Relaxed structures: WMo2Ru3

In WMo2Ru3, every W atom was replaced by Ti, Co or Nb. Each began in the structure of WMo2Ru3, and the atoms and the lattice relaxed within its symmetry.

WMo2Ru3 (P-6m2), relaxed in r2SCAN (VASP):
{"group": "P-6m2", "cell": {"a": 2.762, "c": 13.306}, "sites": [["Mo", "2i", "2/3", "1/3", 0.3336], ["Ru", "1d", "1/3", "2/3", 0.5], ["Ru", "2h", "1/3", "2/3", 0.1679], ["W", "1e", "2/3", "1/3", 0]]}

WMo2Ru3 (P-6m2), relaxed in PBEsol (VASP):
{"group": "P-6m2", "cell": {"a": 2.747, "c": 13.221}, "sites": [["Mo", "2i", "2/3", "1/3", 0.3337], ["Ru", "1d", "1/3", "2/3", 0.5], ["Ru", "2h", "1/3", "2/3", 0.168], ["W", "1e", "2/3", "1/3", 0]]}

TiMo2Ru3 (P-6m2), unstable to distortion according to a learned potential, relaxed in r2SCAN (VASP):
{"group": "P-6m2", "cell": {"a": 2.796, "c": 12.983}, "sites": [["Mo", "2i", "2/3", "1/3", 0.3307], ["Ru", "1d", "1/3", "2/3", 0.5], ["Ru", "2h", "1/3", "2/3", 0.1649], ["Ti", "1e", "2/3", "1/3", 0]]}

TiMo2Ru3 (P-6m2), unstable to distortion according to a learned potential, relaxed in PBEsol (VASP):
{"group": "P-6m2", "cell": {"a": 2.769, "c": 12.959}, "sites": [["Mo", "2i", "2/3", "1/3", 0.3311], ["Ru", "1d", "1/3", "2/3", 0.5], ["Ru", "2h", "1/3", "2/3", 0.1664], ["Ti", "1e", "2/3", "1/3", 0]]}

CoMo2Ru3 (P-6m2), spin-polarized, relaxed in PBEsol (VASP):
{"group": "P-6m2", "cell": {"a": 2.713, "c": 12.789}, "sites": [["Co", "1e", "2/3", "1/3", 0], ["Mo", "2i", "2/3", "1/3", 0.3263], ["Ru", "1d", "1/3", "2/3", 0.5], ["Ru", "2h", "1/3", "2/3", 0.1564]]}

NbMo2Ru3 (P-6m2), relaxed in r2SCAN (VASP):
{"group": "P-6m2", "cell": {"a": 2.78, "c": 13.383}, "sites": [["Mo", "2i", "2/3", "1/3", 0.3349], ["Nb", "1e", "2/3", "1/3", 0], ["Ru", "1d", "1/3", "2/3", 0.5], ["Ru", "2h", "1/3", "2/3", 0.175]]}

CoMo2Ru3 (P-6m2), held on the lattice of WMo2Ru3, spin-polarized, relaxed in r2SCAN (VASP):
{"group": "P-6m2", "cell": {"a": 2.762, "c": 13.306}, "sites": [["Co", "1e", "2/3", "1/3", 0], ["Mo", "2i", "2/3", "1/3", 0.3276], ["Ru", "1d", "1/3", "2/3", 0.5], ["Ru", "2h", "1/3", "2/3", 0.1608]]}

CoMo2Ru3 (P-6m2), held on the lattice of WMo2Ru3, spin-polarized, relaxed in PBEsol (VASP):
{"group": "P-6m2", "cell": {"a": 2.747, "c": 13.221}, "sites": [["Co", "1e", "2/3", "1/3", 0], ["Mo", "2i", "2/3", "1/3", 0.3269], ["Ru", "1d", "1/3", "2/3", 0.5], ["Ru", "2h", "1/3", "2/3", 0.1586]]}
